Relaxed structures from a DFT study of interstitial Ti in Ga2O3 (R-3c)

They can include metastable forms and reference structures, such as a clean host or a free molecule. Learned potentials proposed many of the starting structures, and made any amorphous part.

A periodic cell (Ga76O114Ti, charge +2), relaxed in r2SCAN:
191
Lattice="7.4783 10.0743 4.4812 12.4638 -1.4392 -4.4812 -4.9855 11.5135 -4.4812" pbc="T T T"
O 8.239 8.495 -7.838
O 5.744 10.175 -7.841
O 8.486 11.48 -7.844
Ga 7.483 10.063 -7.009
Ga 7.468 7.199 -6.435
Ga 4.978 11.463 -6.427
Ga 9.976 11.517 -6.432
O 11.468 5.79 -5.654
O 6.483 5.768 -5.607
O 4.228 7.062 -5.597
O 9.211 7.06 -5.606
O 1.738 8.764 -5.605
O 6.72 8.766 -5.6
O 11.703 8.773 -5.61
O 3.999 10.054 -5.598
O 8.981 10.082 -5.606
O 1.736 11.38 -5.606
O 6.716 11.402 -5.615
O 11.707 11.386 -5.616
O 9.216 13.081 -5.606
O 11.48 14.393 -5.603
O 9.232 15.705 -5.596
O 9.206 4.343 -5.545
O 4.249 12.979 -5.449
O 6.573 14.457 -5.447
Ga 7.374 4.313 -4.803
Ga 12.512 4.412 -4.802
Ga 0.003 8.645 -4.788
Ga 4.984 8.626 -4.767
Ga 9.97 8.668 -4.787
Ga 12.456 12.954 -4.787
Ga 9.978 17.273 -4.77
Ga 2.463 12.93 -4.739
Ga 7.508 12.931 -4.742
Ga 12.578 1.403 -4.196
Ti 9.971 2.878 -4.238
Ga 4.952 5.771 -4.181
Ga 9.947 5.871 -4.194
Ga -2.494 10.088 -4.201
Ga 2.493 10.067 -4.185
Ga 7.473 10.06 -4.185
Ga 12.454 10.069 -4.2
Ga 9.974 14.395 -4.183
Ga 12.464 18.676 -4.18
Ga 4.985 14.39 -3.872
O 10.803 1.226 -3.468
O 8.124 2.984 -3.465
O 10.987 4.423 -3.466
O 8.473 0.007 -3.354
O 13.206 3.017 -3.352
O 5.938 4.329 -3.36
O 3.227 5.627 -3.358
O 8.233 5.607 -3.352
O 13.245 5.643 -3.358
O 0.758 7.332 -3.362
O 5.737 7.32 -3.359
O 10.743 7.364 -3.362
O 3.475 8.634 -3.355
O 8.458 8.62 -3.374
O 13.453 8.646 -3.357
O -1.506 8.662 -3.385
O 5.741 9.935 -3.363
O 10.721 9.949 -3.374
O 0.757 9.951 -3.366
O -1.729 11.645 -3.372
O 8.227 11.629 -3.362
O 13.193 11.637 -3.384
O 10.945 12.95 -3.366
O 0.974 12.96 -3.36
O -1.748 14.268 -3.372
O 13.213 14.262 -3.362
O 10.725 15.962 -3.356
O 8.464 17.271 -3.365
O 13.454 17.253 -3.359
O 10.729 18.577 -3.36
O 3.228 11.627 -3.332
O 5.98 12.924 -3.303
O 8.254 14.247 -3.334
O 3.22 14.258 -3.301
O 15.727 15.935 -3.335
O 5.755 15.986 -3.303
Ga -2.464 7.243 -2.564
Ga 14.899 11.514 -2.565
Ga 4.969 2.88 -2.528
Ga 14.96 2.882 -2.53
Ga 2.489 7.208 -2.534
Ga 7.472 7.194 -2.531
Ga 12.473 7.208 -2.528
Ga -0.003 11.516 -2.541
Ga 4.968 11.473 -2.527
Ga 9.968 11.506 -2.546
Ga 7.517 15.832 -2.531
Ga 12.454 15.824 -2.535
Ga 2.471 15.862 -2.528
Ga 9.971 20.142 -2.532
Ga 4.987 -0.007 -1.952
Ga 9.97 2.877 -1.963
Ga 2.499 4.324 -1.953
Ga 9.963 8.637 -1.952
Ga 14.958 8.627 -1.951
Ga 0.012 8.662 -1.969
Ga 12.433 12.95 -1.968
Ga 7.44 4.341 -1.943
Ga 12.507 4.334 -1.942
Ga 4.985 8.622 -1.941
Ga 2.467 12.945 -1.92
Ga 7.491 12.929 -1.922
Ga -0.007 17.273 -1.938
Ga 4.997 17.298 -1.922
Ga 9.977 17.272 -1.943
O 14.178 12.794 -1.173
O 4.241 1.571 -1.125
O 1.51 2.882 -1.125
O 6.517 2.868 -1.132
O -0.84 4.248 -1.065
O 4.232 4.186 -1.118
O 1.753 5.891 -1.124
O 6.709 5.895 -1.115
O 11.69 5.87 -1.134
O 16.697 5.888 -1.115
O 4.002 7.195 -1.114
O 8.989 7.195 -1.125
O 13.974 7.193 -1.119
O 1.733 8.507 -1.116
O 6.721 8.499 -1.123
O 11.703 8.492 -1.125
O 16.69 8.489 -1.124
O 4.226 10.197 -1.11
O 9.212 10.2 -1.137
O 14.204 10.205 -1.123
O 1.506 11.507 -1.11
O 6.495 11.499 -1.115
O 11.476 11.504 -1.132
O 16.561 11.557 -1.064
O 4.224 12.811 -1.134
O 9.219 12.819 -1.113
O 1.729 14.528 -1.114
O 6.734 14.52 -1.135
O 11.705 14.517 -1.118
O 4 15.844 -1.135
O 8.995 15.828 -1.113
O 1.736 17.147 -1.11
O 6.734 17.145 -1.116
O 4.229 18.849 -1.112
O 6.499 20.149 -1.137
O 9.117 4.217 -0.964
Ga 4.985 14.393 -0.429
Ga 2.523 1.42 -0.304
Ga 4.979 5.757 -0.285
Ga 9.97 5.79 -0.26
Ga 17.506 9.989 -0.322
Ga 2.487 10.072 -0.292
Ga 7.484 10.063 -0.306
Ga 12.431 10.057 -0.305
Ga 9.972 14.386 -0.294
Ga 2.496 18.718 -0.293
Ga 4.977 2.886 0.297
Ga 2.524 7.213 0.304
Ga 7.472 7.194 0.298
Ga 12.474 7.196 0.296
Ga 14.866 11.436 0.288
Ga 4.988 11.493 0.286
Ga 9.979 11.509 0.278
Ga 2.474 15.842 0.285
Ga 7.495 15.844 0.284
O 5.736 4.449 1.12
O 3.474 5.759 1.124
O 8.458 5.779 1.148
O 5.741 7.062 1.128
O 10.737 7.068 1.12
O 3.26 8.781 1.125
O 8.238 8.759 1.115
O 13.229 8.77 1.107
O 5.97 10.069 1.119
O 10.948 10.068 1.107
O 3.265 11.409 1.147
O 8.252 11.365 1.096
O 13.175 11.377 1.119
O 5.779 13.08 1.065
O 10.713 13.084 1.122
O 3.45 14.361 1.065
O 8.428 14.395 1.146
O 5.726 15.736 1.066
Ga 4.999 8.632 1.946
Ga 9.975 8.64 1.936
Ga 7.504 12.906 1.916
Ga 4.984 14.392 2.233
Ga 7.494 10.053 2.513
O 6.758 11.64 3.307
O 6.502 8.638 3.364
O 9.224 9.945 3.351

A periodic cell (Ga76O114Ti, charge +1, atomic moments summing to 0.8 μB), relaxed in r2SCAN:
191
Lattice="7.4783 10.0743 4.4812 12.4638 -1.4392 -4.4812 -4.9855 11.5135 -4.4812" pbc="T T T"
O 8.238 8.493 -7.837
O 5.746 10.167 -7.84
O 8.485 11.479 -7.845
Ga 7.483 10.061 -7.009
Ga 7.468 7.196 -6.435
Ga 4.98 11.463 -6.43
Ga 9.976 11.516 -6.431
O 11.472 5.793 -5.654
O 9.206 4.345 -5.552
O 6.485 5.765 -5.605
O 4.229 7.061 -5.596
O 9.212 7.062 -5.605
O 1.738 8.764 -5.605
O 6.721 8.763 -5.6
O 11.705 8.774 -5.61
O 3.999 10.053 -5.599
O 8.983 10.081 -5.606
O 1.734 11.378 -5.603
O 6.718 11.398 -5.613
O 11.706 11.385 -5.614
O 9.217 13.08 -5.606
O 11.48 14.393 -5.602
O 9.233 15.704 -5.599
O 4.247 12.976 -5.444
O 6.573 14.454 -5.447
Ga 7.375 4.311 -4.801
Ga 12.511 4.412 -4.804
Ga 0.003 8.645 -4.787
Ga 4.984 8.626 -4.768
Ga 9.973 8.67 -4.786
Ga 12.454 12.953 -4.785
Ga 9.977 17.272 -4.772
Ga 2.46 12.928 -4.736
Ga 7.509 12.929 -4.742
Ga 12.575 1.403 -4.191
Ti 9.975 2.883 -4.231
Ga 4.953 5.77 -4.18
Ga 9.944 5.874 -4.193
Ga -2.494 10.086 -4.198
Ga 2.493 10.064 -4.184
Ga 7.473 10.059 -4.185
Ga 12.456 10.069 -4.197
Ga 9.976 14.394 -4.183
Ga 12.464 18.674 -4.179
Ga 4.985 14.39 -3.875
O 10.801 1.214 -3.46
O 8.115 2.99 -3.462
O 10.992 4.429 -3.47
O 8.47 0.004 -3.354
O 13.207 3.017 -3.353
O 5.933 4.329 -3.357
O 3.228 5.627 -3.358
O 8.231 5.609 -3.355
O 13.248 5.644 -3.357
O 0.76 7.331 -3.362
O 5.737 7.32 -3.358
O 10.745 7.364 -3.363
O 3.476 8.632 -3.356
O 8.459 8.621 -3.371
O 13.454 8.644 -3.355
O -1.506 8.66 -3.382
O 0.757 9.949 -3.364
O 5.74 9.933 -3.363
O 10.723 9.948 -3.373
O -1.729 11.643 -3.37
O 8.23 11.628 -3.361
O 13.193 11.636 -3.38
O 10.945 12.949 -3.365
O 0.972 12.958 -3.358
O -1.747 14.266 -3.37
O 13.212 14.261 -3.361
O 10.726 15.962 -3.357
O 8.465 17.269 -3.366
O 13.453 17.251 -3.358
O 10.729 18.575 -3.359
O 3.225 11.624 -3.33
O 5.983 12.923 -3.301
O 8.257 14.245 -3.334
O 3.217 14.255 -3.298
O 15.727 15.935 -3.335
O 5.755 15.987 -3.301
Ga -2.464 7.239 -2.559
Ga 14.902 11.515 -2.559
Ga 4.969 2.881 -2.527
Ga 14.961 2.88 -2.53
Ga 2.489 7.207 -2.533
Ga 7.472 7.194 -2.53
Ga 12.474 7.207 -2.528
Ga -0.004 11.514 -2.539
Ga 4.968 11.473 -2.528
Ga 9.97 11.505 -2.544
Ga 7.518 15.83 -2.532
Ga 12.454 15.822 -2.534
Ga 2.471 15.862 -2.529
Ga 9.969 20.14 -2.532
Ga 9.967 2.868 -1.966
Ga 2.498 4.324 -1.952
Ga 9.964 8.634 -1.951
Ga 14.961 8.628 -1.951
Ga 0.014 8.662 -1.967
Ga 12.432 12.95 -1.966
Ga 4.987 -0.006 -1.95
Ga 7.442 4.336 -1.945
Ga 12.505 4.331 -1.945
Ga 4.986 8.621 -1.941
Ga 2.467 12.946 -1.916
Ga 7.493 12.926 -1.921
Ga -0.007 17.272 -1.939
Ga 4.999 17.297 -1.921
Ga 9.978 17.271 -1.944
O 14.174 12.794 -1.169
O 4.238 1.569 -1.123
O 1.51 2.881 -1.124
O 6.514 2.866 -1.13
O -0.84 4.244 -1.069
O 4.229 4.185 -1.118
O 1.753 5.89 -1.122
O 6.709 5.893 -1.117
O 11.691 5.869 -1.135
O 16.697 5.888 -1.115
O 4.002 7.194 -1.114
O 8.989 7.193 -1.125
O 13.975 7.194 -1.119
O 1.735 8.508 -1.116
O 6.722 8.498 -1.122
O 11.704 8.493 -1.125
O 16.691 8.492 -1.123
O 4.227 10.195 -1.11
O 9.215 10.198 -1.134
O 14.204 10.205 -1.124
O 1.506 11.508 -1.107
O 6.497 11.494 -1.114
O 11.476 11.504 -1.13
O 16.564 11.563 -1.063
O 4.224 12.809 -1.133
O 9.221 12.816 -1.112
O 1.726 14.529 -1.112
O 6.737 14.519 -1.136
O 11.703 14.518 -1.119
O 3.999 15.844 -1.134
O 8.996 15.829 -1.113
O 1.735 17.145 -1.11
O 6.737 17.146 -1.114
O 4.231 18.849 -1.112
O 6.5 20.15 -1.135
O 9.117 4.214 -0.961
Ga 4.987 14.392 -0.433
Ga 2.521 1.419 -0.303
Ga 4.98 5.755 -0.287
Ga 9.97 5.789 -0.261
Ga 17.507 9.991 -0.32
Ga 2.488 10.073 -0.291
Ga 7.486 10.062 -0.304
Ga 12.432 10.057 -0.304
Ga 9.971 14.385 -0.293
Ga 2.498 18.715 -0.292
Ga 4.978 2.884 0.298
Ga 2.526 7.213 0.305
Ga 7.472 7.193 0.298
Ga 12.474 7.194 0.296
Ga 14.867 11.436 0.29
Ga 4.99 11.491 0.286
Ga 9.979 11.509 0.283
Ga 2.474 15.84 0.286
Ga 7.496 15.844 0.285
O 5.736 4.449 1.12
O 3.474 5.758 1.125
O 8.459 5.78 1.149
O 5.739 7.061 1.126
O 10.737 7.068 1.119
O 3.262 8.78 1.125
O 8.238 8.758 1.116
O 13.228 8.769 1.108
O 5.971 10.067 1.12
O 10.948 10.067 1.109
O 3.267 11.409 1.149
O 8.253 11.365 1.1
O 13.175 11.377 1.12
O 5.78 13.078 1.065
O 10.713 13.084 1.125
O 3.45 14.36 1.066
O 8.429 14.393 1.147
O 5.727 15.734 1.064
Ga 5 8.631 1.947
Ga 9.975 8.639 1.938
Ga 7.503 12.908 1.923
Ga 4.984 14.392 2.232
Ga 7.494 10.05 2.515
O 6.76 11.637 3.312
O 6.502 8.632 3.363
O 9.224 9.943 3.352

A periodic cell (Ga76O114Ti, charge +3, atomic moments summing to 0.9 μB), relaxed in r2SCAN:
191
Lattice="7.4783 10.0743 4.4812 12.4638 -1.4392 -4.4812 -4.9855 11.5135 -4.4812" pbc="T T T"
O 8.239 8.499 -7.836
O 5.743 10.224 -7.844
O 8.474 11.488 -7.834
Ga 7.485 10.065 -7.003
Ga 7.47 7.21 -6.438
Ga 4.974 11.46 -6.397
Ga 9.98 11.516 -6.423
O 9.177 4.34 -5.6
O 11.45 5.748 -5.592
O 6.481 5.784 -5.61
O 9.211 7.047 -5.6
O 4.229 7.061 -5.599
O 1.737 8.763 -5.603
O 6.715 8.774 -5.605
O 11.7 8.761 -5.602
O 3.995 10.053 -5.6
O 8.981 10.082 -5.601
O 1.744 11.383 -5.617
O 6.716 11.407 -5.618
O 11.71 11.382 -5.606
O 9.21 13.088 -5.617
O 11.483 14.393 -5.601
O 9.237 15.704 -5.599
O 4.249 13.017 -5.507
O 6.544 14.439 -5.505
Ga 7.38 4.356 -4.796
Ga 12.545 4.385 -4.793
Ga 0.004 8.645 -4.782
Ga 4.981 8.622 -4.767
Ga 9.968 8.661 -4.782
Ga 12.455 12.954 -4.781
Ga 9.984 17.275 -4.77
Ga 2.468 12.936 -4.75
Ga 7.504 12.935 -4.748
Ti 9.971 2.878 -4.482
Ga 12.561 1.403 -4.167
Ga 4.959 5.766 -4.18
Ga 9.957 5.862 -4.168
Ga -2.492 10.089 -4.195
Ga 2.486 10.065 -4.183
Ga 7.477 10.061 -4.18
Ga 12.452 10.071 -4.194
Ga 9.98 14.392 -4.181
Ga 12.468 18.683 -4.18
Ga 4.985 14.391 -3.95
O 8.492 0.01 -3.372
O 10.765 1.416 -3.362
O 8.307 2.922 -3.363
O 13.194 3.033 -3.37
O 5.981 4.305 -3.364
O 10.841 4.297 -3.364
O 3.236 5.625 -3.36
O 8.228 5.592 -3.372
O 13.202 5.621 -3.361
O 5.741 7.315 -3.36
O 10.743 7.354 -3.352
O 3.475 8.635 -3.356
O 8.461 8.617 -3.372
O 13.45 8.646 -3.355
O -1.504 8.657 -3.364
O 0.755 9.946 -3.362
O 5.741 9.933 -3.369
O 10.723 9.943 -3.363
O -1.736 11.648 -3.362
O 3.234 11.633 -3.355
O 8.236 11.632 -3.363
O 13.199 11.641 -3.363
O 0.972 12.955 -3.365
O 10.952 12.951 -3.362
O -1.754 14.269 -3.372
O 8.249 14.252 -3.353
O 10.726 15.963 -3.357
O 8.468 17.273 -3.37
O 13.453 17.262 -3.361
O 10.735 18.584 -3.361
O 0.749 7.327 -3.346
O 5.977 12.932 -3.325
O 3.226 14.261 -3.326
O 13.225 14.257 -3.346
O 15.717 15.937 -3.344
O 5.753 15.98 -3.325
Ga -2.483 7.249 -2.566
Ga 14.907 11.497 -2.565
Ga 4.97 2.879 -2.522
Ga 14.963 2.883 -2.531
Ga 2.493 7.207 -2.537
Ga 7.471 7.197 -2.531
Ga 12.471 7.211 -2.521
Ga -0.006 11.509 -2.539
Ga 4.973 11.478 -2.543
Ga 9.979 11.51 -2.54
Ga 7.514 15.836 -2.542
Ga 12.454 15.827 -2.538
Ga 2.468 15.858 -2.545
Ga 9.971 20.14 -2.533
Ga 9.972 2.877 -2.085
Ga 2.506 4.32 -1.955
Ga 0 8.645 -1.952
Ga 14.951 8.625 -1.956
Ga 12.457 12.948 -1.952
Ga 4.984 -0.01 -1.942
Ga 7.44 4.349 -1.919
Ga 12.513 4.333 -1.916
Ga 4.985 8.623 -1.941
Ga 9.963 8.642 -1.941
Ga 2.458 12.945 -1.938
Ga 7.5 12.924 -1.935
Ga -0.008 17.273 -1.94
Ga 4.999 17.305 -1.936
Ga 9.979 17.273 -1.943
O 4.219 12.802 -1.156
O 6.745 14.521 -1.155
O 3.993 15.85 -1.157
O 4.241 1.572 -1.12
O 1.497 2.89 -1.117
O 6.52 2.869 -1.137
O 4.239 4.188 -1.125
O -0.829 4.275 -1.118
O 1.767 5.888 -1.127
O 6.709 5.901 -1.12
O 11.689 5.869 -1.138
O 16.698 5.889 -1.119
O 4 7.197 -1.117
O 8.988 7.188 -1.136
O 13.971 7.187 -1.124
O 1.722 8.497 -1.108
O 6.722 8.503 -1.121
O 11.704 8.493 -1.12
O 16.68 8.478 -1.128
O 4.223 10.195 -1.116
O 9.216 10.207 -1.125
O 14.217 10.212 -1.118
O 1.504 11.509 -1.111
O 6.498 11.494 -1.127
O 11.49 11.509 -1.122
O 16.579 11.534 -1.119
O 9.223 12.818 -1.111
O 14.226 12.799 -1.111
O 1.722 14.529 -1.128
O 11.723 14.513 -1.109
O 9 15.828 -1.116
O 6.738 17.149 -1.127
O 1.735 17.151 -1.117
O 4.229 18.85 -1.112
O 6.494 20.149 -1.126
O 9.15 4.202 -1.025
Ga 4.985 14.392 -0.528
Ga 2.517 1.428 -0.301
Ga 4.976 5.764 -0.287
Ga 9.972 5.785 -0.268
Ga 17.465 9.971 -0.315
Ga 2.483 10.07 -0.298
Ga 7.484 10.064 -0.3
Ga 12.441 10.058 -0.302
Ga 9.98 14.386 -0.298
Ga 2.493 18.722 -0.298
Ga 4.974 2.884 0.3
Ga 2.514 7.212 0.303
Ga 7.474 7.202 0.299
Ga 12.474 7.2 0.301
Ga 14.873 11.449 0.313
Ga 4.988 11.482 0.267
Ga 9.981 11.507 0.288
Ga 2.467 15.846 0.266
Ga 7.504 15.847 0.269
O 5.808 13.067 1.025
O 3.427 14.343 1.023
O 5.722 15.767 1.025
O 5.732 4.452 1.112
O 3.466 5.761 1.122
O 8.46 5.773 1.127
O 5.74 7.063 1.125
O 10.733 7.073 1.117
O 3.252 8.777 1.121
O 8.234 8.764 1.119
O 13.233 8.775 1.108
O 5.97 10.08 1.135
O 10.955 10.072 1.118
O 3.269 11.401 1.138
O 8.247 11.367 1.118
O 13.188 11.384 1.128
O 10.716 13.083 1.126
O 8.436 14.401 1.139
Ga 4.994 8.629 1.942
Ga 9.969 8.645 1.94
Ga 7.519 12.919 1.918
Ga 4.985 14.393 2.084
Ga 7.485 10.072 2.528
O 6.497 8.653 3.372
O 9.214 9.954 3.359
O 6.73 11.678 3.37

A periodic cell (Ga76O114Ti, charge +3, atomic moments summing to 0.9 μB), relaxed in r2SCAN:
191
Lattice="7.4783 10.0743 4.4812 12.4638 -1.4392 -4.4812 -4.9855 11.5135 -4.4812" pbc="T T T"
O 8.233 8.501 -7.826
O 5.743 10.21 -7.834
O 8.465 11.507 -7.837
Ga 7.471 10.071 -7.013
Ga 7.465 7.194 -6.429
Ga 4.995 11.516 -6.419
Ga 9.959 11.517 -6.431
O 9.24 4.462 -5.594
O 6.502 5.752 -5.6
O 11.628 5.831 -5.574
O 9.233 7.04 -5.595
O 4.235 7.061 -5.585
O 11.693 8.603 -5.577
O 1.751 8.767 -5.638
O 6.731 8.757 -5.586
O 4.011 10.072 -5.591
O 8.978 10.085 -5.602
O 1.748 11.393 -5.608
O 6.723 11.374 -5.594
O 11.702 11.353 -5.595
O 4.226 13.079 -5.602
O 9.207 13.088 -5.602
O 6.484 14.358 -5.598
O 11.473 14.397 -5.598
O 9.21 15.727 -5.613
Ga 12.482 4.243 -4.793
Ga 7.461 4.306 -4.779
Ga 4.99 8.63 -4.774
Ga 9.891 8.655 -4.788
Ga 7.475 12.934 -4.762
Ga 2.493 12.963 -4.78
Ga 12.457 12.972 -4.78
Ga 10.016 17.245 -4.731
Ga 12.463 7.201 -4.439
Ga 12.468 1.42 -4.18
Ga 4.992 5.749 -4.192
Ga 9.897 5.704 -4.164
Ga -2.522 10.09 -4.209
Ga 2.512 10.091 -4.211
Ga 7.454 10.08 -4.177
Ga 12.451 10.167 -4.162
Ga 4.977 14.375 -4.179
Ga 9.966 14.377 -4.179
Ga 12.478 18.715 -4.179
O 0.814 7.314 -3.457
O -1.559 8.588 -3.457
O 0.73 10.008 -3.457
O 8.468 0.003 -3.367
O 10.735 1.315 -3.357
O 8.245 3.019 -3.371
O 13.227 3.028 -3.363
O 5.966 4.317 -3.36
O 10.982 4.326 -3.377
O 3.259 5.61 -3.364
O 8.204 5.626 -3.351
O 13.253 5.731 -3.36
O 10.792 7.248 -3.36
O 5.722 7.326 -3.35
O 8.464 8.617 -3.36
O 13.338 8.617 -3.359
O 5.725 9.94 -3.357
O 10.714 9.915 -3.376
O 8.23 11.633 -3.357
O 13.23 11.67 -3.35
O 5.964 12.947 -3.352
O 10.95 12.937 -3.372
O 0.987 12.977 -3.363
O 3.244 14.264 -3.358
O 8.229 14.251 -3.366
O 13.211 14.261 -3.361
O 10.726 15.947 -3.357
O 15.683 15.961 -3.363
O 13.441 17.27 -3.357
O 3.434 8.645 -3.332
O -1.731 11.612 -3.331
O 3.237 11.645 -3.346
O -1.733 14.251 -3.349
O 5.712 15.942 -3.338
O 8.47 17.248 -3.328
O 10.753 18.567 -3.337
Ga -2.552 7.191 -2.562
Ga 2.521 7.155 -2.564
Ga 0.016 11.566 -2.563
Ga 4.98 2.893 -2.533
Ga 9.967 2.872 -2.531
Ga 14.968 2.865 -2.52
Ga 7.453 7.189 -2.52
Ga 4.979 11.52 -2.535
Ga 9.962 11.52 -2.531
Ga 14.959 11.535 -2.519
Ga 2.479 15.825 -2.535
Ga 7.459 15.795 -2.541
Ga 12.469 15.827 -2.535
Ga 10.007 20.154 -2.54
Ga -0.003 8.637 -2.376
Ti 12.459 7.196 -2.035
Ga 4.989 8.639 -1.951
Ga 17.446 12.948 -1.95
Ga 4.991 0.038 -1.929
Ga 12.456 4.238 -1.927
Ga 2.497 4.316 -1.949
Ga 7.468 4.308 -1.942
Ga 9.9 8.682 -1.925
Ga 15.027 8.671 -1.925
Ga 7.471 12.941 -1.935
Ga 2.491 12.963 -1.95
Ga 12.455 12.964 -1.942
Ga 9.991 17.245 -1.926
Ga 0.006 17.272 -1.939
Ga 4.944 17.261 -1.928
O 6.708 17.122 -1.157
O 6.482 20.168 -1.156
O 4.225 1.582 -1.103
O 1.509 2.897 -1.107
O 6.489 2.88 -1.122
O -0.765 4.176 -1.124
O 4.225 4.199 -1.117
O 9.211 4.181 -1.131
O 1.746 5.922 -1.114
O 6.725 5.889 -1.116
O 16.696 5.892 -1.13
O 3.974 7.215 -1.114
O 9.01 7.185 -1.133
O 6.725 8.505 -1.121
O 16.727 8.515 -1.117
O 1.599 8.598 -1.096
O 4.24 10.205 -1.123
O 9.187 10.232 -1.117
O 14.177 10.19 -1.132
O 1.475 11.509 -1.114
O 6.483 11.514 -1.115
O 11.473 11.519 -1.131
O 16.464 11.51 -1.121
O 4.212 12.816 -1.105
O 9.208 12.826 -1.119
O 14.196 12.816 -1.116
O 1.724 14.518 -1.118
O 6.71 14.514 -1.109
O 11.705 14.525 -1.123
O 3.989 15.826 -1.103
O 8.984 15.814 -1.126
O 1.734 17.139 -1.122
O 4.211 18.848 -1.126
O 11.698 5.763 -1.012
O 14.081 7.253 -1.007
O 11.6 8.574 -1.012
Ga 7.471 18.71 -0.512
Ga 2.487 1.454 -0.293
Ga 9.924 5.728 -0.252
Ga 4.999 5.751 -0.297
Ga 2.546 10.131 -0.311
Ga 7.459 10.083 -0.284
Ga 12.457 10.128 -0.253
Ga 17.466 10.086 -0.283
Ga 4.969 14.388 -0.292
Ga 9.972 14.385 -0.296
Ga 2.478 18.712 -0.297
Ga 4.982 2.894 0.293
Ga 2.573 7.163 0.319
Ga 7.465 7.205 0.302
Ga 4.996 11.53 0.303
Ga 9.958 11.527 0.302
Ga 14.968 11.519 0.304
Ga 2.474 15.829 0.291
Ga 7.473 15.802 0.272
Ga 12.465 7.196 0.554
O 5.737 4.454 1.122
O 3.485 5.736 1.131
O 8.442 5.76 1.123
O 5.724 7.074 1.11
O 3.226 8.792 1.107
O 8.224 8.773 1.113
O 5.955 10.083 1.123
O 10.945 10.106 1.143
O 3.225 11.385 1.119
O 8.226 11.385 1.127
O 13.226 11.396 1.124
O 5.739 13.097 1.125
O 10.724 13.085 1.125
O 3.477 14.408 1.132
O 8.459 14.399 1.136
O 10.701 7.065 1.152
O 13.229 8.789 1.152
O 5.761 15.73 1.151
Ga 9.945 8.664 1.941
Ga 7.481 12.95 1.945
Ga 4.994 8.641 1.95
Ga 7.47 10.083 2.541
O 6.499 8.639 3.362
O 9.21 9.956 3.371
O 6.727 11.652 3.365
